Relaxed structures: Na3VF6

In Na3VF6, one V atom in 4 was replaced by Mg, Zr or Hf. All runs used one cell of 40 atoms, in which the atoms and the lattice relaxed.

Na3VF6 (P21/c), spin-polarized, relaxed in r2SCAN:
{"group": "P2_1/c", "cell": {"a": 5.451, "b": 5.726, "c": 9.532, "beta": 124.15}, "sites": [["F", "4e", 0.1556, 0.1801, 0.4443], ["F", "4e", 0.2568, 0.7201, 0.4261], ["F", "4e", 0.3954, 0.0575, 0.2713], ["Na", "2a", 0, 0, 0], ["Na", "4e", 0.2228, 0.0637, 0.7446], ["V", "2d", 0.5, 0, 0.5]]}

Na3VF6 (P21/c), spin-polarized, relaxed in PBEsol:
{"group": "P2_1/c", "cell": {"a": 5.486, "b": 5.747, "c": 9.614, "beta": 124.35}, "sites": [["F", "4e", 0.1602, 0.1801, 0.447], ["F", "4e", 0.2578, 0.7224, 0.4258], ["F", "4e", 0.3945, 0.0566, 0.2731], ["Na", "2a", 0, 0, 0], ["Na", "4e", 0.2237, 0.0609, 0.7436], ["V", "2d", 0.5, 0, 0.5]]}

Na3VF6 (P21/c), spin-polarized, relaxed in r2SCAN+D3(BJ):
{"group": "P2_1/c", "cell": {"a": 5.413, "b": 5.702, "c": 9.456, "beta": 124.08}, "sites": [["F", "4e", 0.1528, 0.1796, 0.4434], ["F", "4e", 0.258, 0.7184, 0.4265], ["F", "4e", 0.3957, 0.0571, 0.2701], ["Na", "2a", 0, 0, 0], ["Na", "4e", 0.2226, 0.0658, 0.7451], ["V", "2d", 0.5, 0, 0.5]]}

Mg substituting for V in Na3VF6 (P21/c), 1 in 4, spin-polarized, relaxed in r2SCAN:
{"group": "P-1", "cell": {"a": 7.892, "b": 7.9, "c": 9.558, "alpha": 113.59, "beta": 112.34, "gamma": 92.65}, "sites": [["F", "2i", 0.0067, 0.8341, 0.555], ["F", "2i", 0.0187, 0.577, 0.2224], ["F", "2i", 0.0798, 0.7623, 0.0579], ["F", "2i", 0.1706, 0.2303, 0.2759], ["F", "2i", 0.2242, 0.5051, 0.5721], ["F", "2i", 0.2366, 0.0273, 0.9407], ["F", "2i", 0.256, 0.481, 0.0706], ["F", "2i", 0.2724, 0.9966, 0.4241], ["F", "2i", 0.3292, 0.2743, 0.7241], ["F", "2i", 0.4181, 0.7362, 0.9541], ["F", "2i", 0.4548, 0.9053, 0.7599], ["F", "2i", 0.4913, 0.6566, 0.4386], ["Mg", "1d", 0.5, 0, 0], ["Na", "1a", 0, 0, 0], ["Na", "1e", 0.5, 0.5, 0], ["Na", "2i", 0.0971, 0.1433, 0.7603], ["Na", "2i", 0.1233, 0.6896, 0.7693], ["Na", "2i", 0.2491, 0.7462, 0.4939], ["Na", "2i", 0.3968, 0.8404, 0.224], ["Na", "2i", 0.4134, 0.3356, 0.2302], ["V", "1c", 0, 0.5, 0], ["V", "2i", 0.2515, 0.2527, 0.5003]]}

Mg substituting for V in Na3VF6 (P21/c), 1 in 4, spin-polarized, relaxed in PBEsol:
{"group": "P-1", "cell": {"a": 7.936, "b": 7.955, "c": 9.645, "alpha": 113.69, "beta": 112.64, "gamma": 92.33}, "sites": [["F", "2i", 0.0038, 0.8329, 0.552], ["F", "2i", 0.0182, 0.5795, 0.221], ["F", "2i", 0.0786, 0.7576, 0.0538], ["F", "2i", 0.17, 0.2308, 0.278], ["F", "2i", 0.2247, 0.5042, 0.5718], ["F", "2i", 0.2353, 0.0249, 0.9392], ["F", "2i", 0.2545, 0.4829, 0.072], ["F", "2i", 0.2721, 0.9973, 0.4242], ["F", "2i", 0.3303, 0.2734, 0.722], ["F", "2i", 0.4207, 0.7372, 0.9557], ["F", "2i", 0.4546, 0.9041, 0.7606], ["F", "2i", 0.4944, 0.6584, 0.4421], ["Mg", "1d", 0.5, 0, 0], ["Na", "1a", 0, 0, 0], ["Na", "1e", 0.5, 0.5, 0], ["Na", "2i", 0.0995, 0.1409, 0.7584], ["Na", "2i", 0.1242, 0.6855, 0.7697], ["Na", "2i", 0.2489, 0.7464, 0.494], ["Na", "2i", 0.3967, 0.8452, 0.2254], ["Na", "2i", 0.4135, 0.3377, 0.2336], ["V", "1c", 0, 0.5, 0], ["V", "2i", 0.2513, 0.2525, 0.5002]]}

Mg substituting for V in Na3VF6 (P21/c), 1 in 4, spin-polarized, relaxed in r2SCAN+D3(BJ):
{"group": "P-1", "cell": {"a": 7.85, "b": 7.853, "c": 9.475, "alpha": 112.25, "beta": 113.47, "gamma": 92.83}, "sites": [["F", "2i", 0.0039, 0.7263, 0.5751], ["F", "2i", 0.0286, 0.2367, 0.9406], ["F", "2i", 0.0937, 0.5447, 0.2409], ["F", "2i", 0.1647, 0.992, 0.4449], ["F", "2i", 0.23, 0.1707, 0.275], ["F", "2i", 0.2358, 0.9195, 0.9402], ["F", "2i", 0.265, 0.5835, 0.0472], ["F", "2i", 0.275, 0.3288, 0.7253], ["F", "2i", 0.3448, 0.5104, 0.5626], ["F", "2i", 0.4246, 0.9819, 0.7767], ["F", "2i", 0.4812, 0.2567, 0.0712], ["F", "2i", 0.4942, 0.7768, 0.4286], ["Mg", "1c", 0, 0.5, 0], ["Na", "1a", 0, 0, 0], ["Na", "1e", 0.5, 0.5, 0], ["Na", "2i", 0.1442, 0.0945, 0.7595], ["Na", "2i", 0.1613, 0.6027, 0.7745], ["Na", "2i", 0.2538, 0.751, 0.5064], ["Na", "2i", 0.309, 0.8776, 0.2319], ["Na", "2i", 0.3353, 0.4145, 0.2303], ["V", "1d", 0.5, 0, 0], ["V", "2i", 0.2529, 0.2516, 0.5006]]}

Zr substituting for V in Na3VF6 (P21/c), 1 in 4, spin-polarized, relaxed in r2SCAN:
{"group": "P-1", "cell": {"a": 7.953, "b": 7.997, "c": 9.647, "alpha": 113.93, "beta": 111.54, "gamma": 92.69}, "sites": [["F", "2i", 0.0136, 0.7312, 0.5693], ["F", "2i", 0.0345, 0.2351, 0.9188], ["F", "2i", 0.0709, 0.5087, 0.2267], ["F", "2i", 0.1665, 0.9824, 0.4476], ["F", "2i", 0.2197, 0.1608, 0.2682], ["F", "2i", 0.2452, 0.9061, 0.9576], ["F", "2i", 0.2706, 0.6013, 0.0742], ["F", "2i", 0.2716, 0.3412, 0.7337], ["F", "2i", 0.3284, 0.5137, 0.5464], ["F", "2i", 0.4043, 0.9616, 0.7637], ["F", "2i", 0.4726, 0.2624, 0.0742], ["F", "2i", 0.4903, 0.7722, 0.4331], ["Na", "1a", 0, 0, 0], ["Na", "1e", 0.5, 0.5, 0], ["Na", "2i", 0.1414, 0.0687, 0.7197], ["Na", "2i", 0.1858, 0.6174, 0.7401], ["Na", "2i", 0.2456, 0.7463, 0.4942], ["Na", "2i", 0.3649, 0.923, 0.2722], ["Na", "2i", 0.3741, 0.4109, 0.2798], ["V", "1d", 0.5, 0, 0], ["V", "2i", 0.2467, 0.2491, 0.5003], ["Zr", "1c", 0, 0.5, 0]]}

Zr substituting for V in Na3VF6 (P21/c), 1 in 4, spin-polarized, relaxed in PBEsol:
{"group": "P-1", "cell": {"a": 7.99, "b": 8.044, "c": 9.728, "alpha": 114.15, "beta": 111.73, "gamma": 92.36}, "sites": [["F", "2i", 0.012, 0.7328, 0.5694], ["F", "2i", 0.0355, 0.2371, 0.9187], ["F", "2i", 0.0702, 0.5086, 0.2245], ["F", "2i", 0.1692, 0.9856, 0.4512], ["F", "2i", 0.2194, 0.1596, 0.2701], ["F", "2i", 0.2482, 0.9081, 0.9614], ["F", "2i", 0.2685, 0.6009, 0.0734], ["F", "2i", 0.2729, 0.3412, 0.7311], ["F", "2i", 0.3258, 0.5108, 0.5439], ["F", "2i", 0.4023, 0.9596, 0.7655], ["F", "2i", 0.4735, 0.2624, 0.0734], ["F", "2i", 0.4921, 0.7722, 0.4344], ["Na", "1a", 0, 0, 0], ["Na", "1e", 0.5, 0.5, 0], ["Na", "2i", 0.1403, 0.0709, 0.7179], ["Na", "2i", 0.1872, 0.6203, 0.7416], ["Na", "2i", 0.2443, 0.7452, 0.4928], ["Na", "2i", 0.3693, 0.9232, 0.2718], ["Na", "2i", 0.3768, 0.4049, 0.2793], ["V", "1d", 0.5, 0, 0], ["V", "2i", 0.2469, 0.2489, 0.5], ["Zr", "1c", 0, 0.5, 0]]}

Zr substituting for V in Na3VF6 (P21/c), 1 in 4, spin-polarized, relaxed in r2SCAN+D3(BJ):
{"group": "P-1", "cell": {"a": 7.908, "b": 7.947, "c": 9.567, "alpha": 113.79, "beta": 111.47, "gamma": 92.91}, "sites": [["F", "2i", 0.0141, 0.7302, 0.5692], ["F", "2i", 0.0338, 0.2338, 0.9186], ["F", "2i", 0.0703, 0.5082, 0.228], ["F", "2i", 0.1654, 0.9811, 0.446], ["F", "2i", 0.2198, 0.162, 0.267], ["F", "2i", 0.2438, 0.9041, 0.9568], ["F", "2i", 0.271, 0.3406, 0.7351], ["F", "2i", 0.2724, 0.6015, 0.0758], ["F", "2i", 0.3295, 0.5149, 0.5476], ["F", "2i", 0.4049, 0.9615, 0.7629], ["F", "2i", 0.4709, 0.2626, 0.0732], ["F", "2i", 0.4894, 0.7725, 0.4325], ["Na", "1a", 0, 0, 0], ["Na", "1e", 0.5, 0.5, 0], ["Na", "2i", 0.1422, 0.0677, 0.7215], ["Na", "2i", 0.1861, 0.6159, 0.7395], ["Na", "2i", 0.2457, 0.7464, 0.4942], ["Na", "2i", 0.3622, 0.9232, 0.2718], ["Na", "2i", 0.3728, 0.4138, 0.2789], ["V", "1d", 0.5, 0, 0], ["V", "2i", 0.2468, 0.2492, 0.5003], ["Zr", "1c", 0, 0.5, 0]]}

Hf substituting for V in Na3VF6 (P21/c), 1 in 4, spin-polarized, relaxed in r2SCAN:
{"group": "P-1", "cell": {"a": 7.949, "b": 7.996, "c": 9.634, "alpha": 113.89, "beta": 111.56, "gamma": 92.68}, "sites": [["F", "2i", 0.0138, 0.7317, 0.57], ["F", "2i", 0.0333, 0.2362, 0.9187], ["F", "2i", 0.0702, 0.5092, 0.2258], ["F", "2i", 0.1666, 0.9825, 0.4474], ["F", "2i", 0.2207, 0.1611, 0.2679], ["F", "2i", 0.2451, 0.9058, 0.958], ["F", "2i", 0.2691, 0.5996, 0.0728], ["F", "2i", 0.2718, 0.3411, 0.7336], ["F", "2i", 0.3282, 0.5138, 0.546], ["F", "2i", 0.4041, 0.9621, 0.7639], ["F", "2i", 0.4725, 0.2626, 0.0742], ["F", "2i", 0.4897, 0.7714, 0.4323], ["Hf", "1c", 0, 0.5, 0], ["Na", "1a", 0, 0, 0], ["Na", "1e", 0.5, 0.5, 0], ["Na", "2i", 0.1413, 0.0694, 0.7201], ["Na", "2i", 0.1861, 0.6174, 0.7406], ["Na", "2i", 0.2454, 0.7465, 0.4941], ["Na", "2i", 0.3639, 0.9219, 0.2708], ["Na", "2i", 0.3742, 0.4119, 0.2799], ["V", "1d", 0.5, 0, 0], ["V", "2i", 0.2469, 0.2491, 0.5]]}

Hf substituting for V in Na3VF6 (P21/c), 1 in 4, spin-polarized, relaxed in PBEsol:
{"group": "P-1", "cell": {"a": 7.988, "b": 8.043, "c": 9.72, "alpha": 114.13, "beta": 111.74, "gamma": 92.38}, "sites": [["F", "2i", 0.0121, 0.7331, 0.5698], ["F", "2i", 0.0349, 0.238, 0.9187], ["F", "2i", 0.0698, 0.5092, 0.2238], ["F", "2i", 0.1692, 0.9856, 0.451], ["F", "2i", 0.2198, 0.1598, 0.2698], ["F", "2i", 0.2481, 0.9081, 0.9613], ["F", "2i", 0.2674, 0.6, 0.0723], ["F", "2i", 0.273, 0.3411, 0.7311], ["F", "2i", 0.3256, 0.5108, 0.5436], ["F", "2i", 0.4025, 0.9601, 0.7656], ["F", "2i", 0.4737, 0.2625, 0.0735], ["F", "2i", 0.4918, 0.7717, 0.4339], ["Hf", "1c", 0, 0.5, 0], ["Na", "1a", 0, 0, 0], ["Na", "1e", 0.5, 0.5, 0], ["Na", "2i", 0.1404, 0.0713, 0.7184], ["Na", "2i", 0.1872, 0.62, 0.7419], ["Na", "2i", 0.2443, 0.7454, 0.4929], ["Na", "2i", 0.3685, 0.9226, 0.2712], ["Na", "2i", 0.3769, 0.4056, 0.2793], ["V", "1d", 0.5, 0, 0], ["V", "2i", 0.2469, 0.2489, 0.4998]]}

Hf substituting for V in Na3VF6 (P21/c), 1 in 4, spin-polarized, relaxed in r2SCAN+D3(BJ):
{"group": "P-1", "cell": {"a": 7.906, "b": 7.947, "c": 9.556, "alpha": 113.76, "beta": 111.5, "gamma": 92.9}, "sites": [["F", "2i", 0.0142, 0.7306, 0.5698], ["F", "2i", 0.0325, 0.235, 0.9185], ["F", "2i", 0.0697, 0.5088, 0.227], ["F", "2i", 0.1655, 0.9813, 0.4458], ["F", "2i", 0.2205, 0.1623, 0.2667], ["F", "2i", 0.2437, 0.9038, 0.9572], ["F", "2i", 0.2708, 0.5998, 0.0743], ["F", "2i", 0.2713, 0.3405, 0.735], ["F", "2i", 0.3294, 0.515, 0.5473], ["F", "2i", 0.4048, 0.9618, 0.763], ["F", "2i", 0.4706, 0.2627, 0.073], ["F", "2i", 0.4889, 0.7718, 0.4317], ["Hf", "1c", 0, 0.5, 0], ["Na", "1a", 0, 0, 0], ["Na", "1e", 0.5, 0.5, 0], ["Na", "2i", 0.1422, 0.0685, 0.7219], ["Na", "2i", 0.1863, 0.6159, 0.7401], ["Na", "2i", 0.2455, 0.7466, 0.494], ["Na", "2i", 0.3611, 0.9221, 0.2703], ["Na", "2i", 0.3728, 0.4146, 0.2788], ["V", "1d", 0.5, 0, 0], ["V", "2i", 0.247, 0.2492, 0.5001]]}
